Relaxed structures: SiGe11

A uniaxial stress strained SiGe11 along [11-20]. Positive strain is tensile. The atoms and the rest of the lattice relaxed, so that the only stress is the imposed one.

SiGe11 (P3m1), -1.5% uniaxial strain along [11-20], relaxed in PBE:
{"group": "Cm", "cell": {"a": 7.021, "b": 3.979, "c": 20.029, "beta": 90.0}, "sites": [["Ge", "2a", 0.1656, 0.5, 0.5196], ["Ge", "2a", 0.1657, 0.5, 0.6445], ["Ge", "2a", 0.1657, 0.5, 0.8551], ["Ge", "2a", 0.1657, 0.5, 0.9799], ["Ge", "2a", 0.1658, 0.5, 0.1905], ["Ge", "2a", 0.3342, 0, 0.4768], ["Ge", "2a", 0.3342, 0, 0.6873], ["Ge", "2a", 0.3342, 0, 0.8122], ["Ge", "2a", 0.3343, 0, 0.3518], ["Ge", "2a", 0.3343, 0, 0.0227], ["Ge", "2a", 0.3343, 0, 0.1474], ["Si", "2a", 0.166, 0.5, 0.3123]]}

SiGe11 (P3m1), -0.75% uniaxial strain along [11-20], relaxed in PBE:
{"group": "Cm", "cell": {"a": 7.009, "b": 4.009, "c": 20.011, "beta": 90.0}, "sites": [["Ge", "2a", 0.1662, 0.5, 0.6446], ["Ge", "2a", 0.1662, 0.5, 0.5195], ["Ge", "2a", 0.1662, 0.5, 0.855], ["Ge", "2a", 0.1662, 0.5, 0.98], ["Ge", "2a", 0.1662, 0.5, 0.1904], ["Ge", "2a", 0.3337, 0, 0.4769], ["Ge", "2a", 0.3337, 0, 0.6872], ["Ge", "2a", 0.3338, 0, 0.8123], ["Ge", "2a", 0.3338, 0, 0.0226], ["Ge", "2a", 0.3338, 0, 0.1475], ["Ge", "2a", 0.3338, 0, 0.3517], ["Si", "2a", 0.1664, 0.5, 0.3124]]}

SiGe11 (P3m1), +0.75% uniaxial strain along [11-20], relaxed in PBE:
{"group": "Cm", "cell": {"a": 6.984, "b": 4.07, "c": 19.983, "beta": 90.0}, "sites": [["Ge", "2a", 0.1671, 0.5, 0.4771], ["Ge", "2a", 0.1671, 0.5, 0.687], ["Ge", "2a", 0.1671, 0.5, 0.8124], ["Ge", "2a", 0.1671, 0.5, 0.0224], ["Ge", "2a", 0.1671, 0.5, 0.1476], ["Ge", "2a", 0.1671, 0.5, 0.3516], ["Ge", "2a", 0.3328, 0, 0.6447], ["Ge", "2a", 0.3328, 0, 0.5194], ["Ge", "2a", 0.3329, 0, 0.8548], ["Ge", "2a", 0.3329, 0, 0.9801], ["Ge", "2a", 0.3329, 0, 0.1902], ["Si", "2a", 0.333, 0, 0.3125]]}

SiGe11 (P3m1), +1.5% uniaxial strain along [11-20], relaxed in PBE:
{"group": "Cm", "cell": {"a": 6.972, "b": 4.1, "c": 19.97, "beta": 90.01}, "sites": [["Ge", "2a", 0.1674, 0.5, 0.4772], ["Ge", "2a", 0.1675, 0.5, 0.687], ["Ge", "2a", 0.1675, 0.5, 0.8125], ["Ge", "2a", 0.1676, 0.5, 0.0224], ["Ge", "2a", 0.1676, 0.5, 0.3515], ["Ge", "2a", 0.1676, 0.5, 0.1477], ["Ge", "2a", 0.3323, 0, 0.6448], ["Ge", "2a", 0.3324, 0, 0.5193], ["Ge", "2a", 0.3324, 0, 0.8547], ["Ge", "2a", 0.3325, 0, 0.9802], ["Ge", "2a", 0.3325, 0, 0.1902], ["Si", "2a", 0.3327, 0, 0.3125]]}

SiGe11 (P3m1), +1.5% uniaxial strain along [11-20], other dimensions held, relaxed in PBE:
{"group": "Cm", "cell": {"a": 6.997, "b": 4.1, "c": 19.997, "beta": 90.0}, "sites": [["Ge", "2a", 0.1673, 0.5, 0.5228], ["Ge", "2a", 0.1673, 0.5, 0.313], ["Ge", "2a", 0.1673, 0.5, 0.1875], ["Ge", "2a", 0.1674, 0.5, 0.9776], ["Ge", "2a", 0.1674, 0.5, 0.6485], ["Ge", "2a", 0.1674, 0.5, 0.8523], ["Ge", "2a", 0.3325, 0, 0.3552], ["Ge", "2a", 0.3326, 0, 0.4807], ["Ge", "2a", 0.3326, 0, 0.1453], ["Ge", "2a", 0.3326, 0, 0.0198], ["Ge", "2a", 0.3327, 0, 0.8098], ["Si", "2a", 0.3329, 0, 0.6875]]}
